Computed properties of GdIn2 (P6/mmm)

GdIn2 was derived from GdGa2 (P6/mmm) by replacing Ga by In.

We optimised the atoms and lattice with plane-wave PBEsol in VASP, keeping the symmetry. We then ran PBEsol+SOC (VASP) on the result. For comparison we relaxed it with the machine-learned potential MACE-MPA-0.

Computing times, on virtual CPUs of a shared Intel Xeon server
Method | k-points | One run
PBEsol (VASP) | 11×11×10 | 1.9 min on 6 CPUs
PBEsol+SOC (VASP) | 11×11×10 | 10 min on 12 CPUs
mTASK (VASP) | 11×11×10 | 28 min on 2 CPUs
r2SCAN (VASP) | 11×11×10 | 4.4 min on 6 CPUs
MACE-MPA-0 | n/a | under 1 s on 1 CPU
One run is the wall time to compute the 3-atom cell from scratch, at fixed geometry with those k-points, plus any analysis of its bands, orbitals and charges, which differs between methods.

The cell's proportions changed by 37% as it relaxed. A machine-learned potential finds that this structure, once disturbed, distorts and gains at least 6 meV per atom. PBEsol: Without U the 4f levels lie too near the Fermi level. PBEsol+SOC: Without U the 4f levels lie too near the Fermi level; the spins' axis needn't be the easy one; such a functional's orbital moments tend to be too small, by 30 to 50% in metallic Fe and Co and several times over in CoO; the orbital moments and any gap depend on which of an open shell's states the run finds, which needn't be the lowest. Bulk GdIn2 was computed with parallel spins. At its relaxed geometry under PBEsol, one antiparallel start ends within 15 meV per magnetic atom, so the true order is left open.

The crystal is hexagonal (P6/mmm). Its primitive cell in POSCAR format:
GdIn2
1.0
4.2853 2.4741 0
-4.2853 2.4741 0
0 0 3.504
In Gd
2 1
Direct
0.3333 0.6667 0.5
0.6667 0.3333 0.5
0 0 0

Property | PBEsol | PBEsol+SOC | MACE-MPA-0
Formation energy (eV/atom) | −0.492 | n/a | −0.438
Spin moment per atom (μB) | 2.37 | 2.35 | n/a
Volume per atom (Å³) | 24.77 | n/a | 26.27
Bulk modulus (GPa) | n/a | n/a | 53

It has no band gap in PBEsol, and the states at the Fermi level are mainly Gd f and Gd d.

At 0 K, MACE-MPA-0 finds it unstable, with imaginary vibration in a supercell of 48 atoms (down to 41i cm⁻¹).